La2Ni4AuSi3 (P-4m2)

La2Ni4AuSi3 was modelled from La2Ni4CuSi3 (P-4m2) by replacing Cu by Au.

How was it computed?
r2SCAN: meta-GGA DFT (VASP), gave the structure
HSE06: hybrid DFT (VASP), at the r2SCAN geometry
PBEsol: plane-wave DFT (VASP), relaxed for itself
SevenNet-l3i5: machine-learned potential, relaxed for itself

Computing times, on virtual CPUs of a shared Intel Xeon server
Method | k-points | One run
r2SCAN (VASP) | 8×8×4 | 2.7 min on 16 CPUs
PBEsol (VASP) | 8×8×4 | 2 min on 4 CPUs
rSCAN (VASP) | 8×8×4 | 7.9 min on 4 CPUs
HSE06 (VASP) | 8×8×4 | 47 min on 16 CPUs
SevenNet-l3i5 | n/a | under 1 s on 1 CPU
One run is the wall time to compute the 10-atom cell from scratch, at fixed geometry with those k-points, plus any analysis of its bands, orbitals and charges, which differs between methods. HSE06 (VASP) takes its exact exchange from every second k-point along each axis.

The properties listed below are for a state with no moment on Ni. HSE06 tends to make a metal's bands too wide and its moments too large, so a GGA is often nearer to measurement. The density of states is a broadened average over interpolated bands, and can be 20% or more from the value at the Fermi level itself.

What does the calculation predict?
Property | r2SCAN | HSE06 | PBEsol | SevenNet-l3i5
Formation energy (eV/atom) | −0.665 | n/a | −0.696 | −0.683
Volume per atom (Å³) | 16.73 | n/a | 16.33 | 16.64
Density of states at E_F (states/eV per atom) | 0.65 | 0.48 | 0.69 | n/a

It has no band gap in r2SCAN. It has none in HSE06 either. r2SCAN in the program GPAW has no result, as it didn't converge within the allowed steps.

What is known of its stability?
At 0 K, SevenNet-l3i5 finds it unstable against strain.

Where are the atoms?
Tetragonal, P-4m2 (No. 115), with a = 4.155 Å, c = 9.690 Å
Si 1d (0, 0, 1/2), 2g (1/2, 0, 0.115)
Ni 1a (0, 0, 0), 1b (1/2, 1/2, 0), 2g (1/2, 0, 0.355)
Au 1c (1/2, 1/2, 1/2)
La 2g (0, 1/2, 0.247)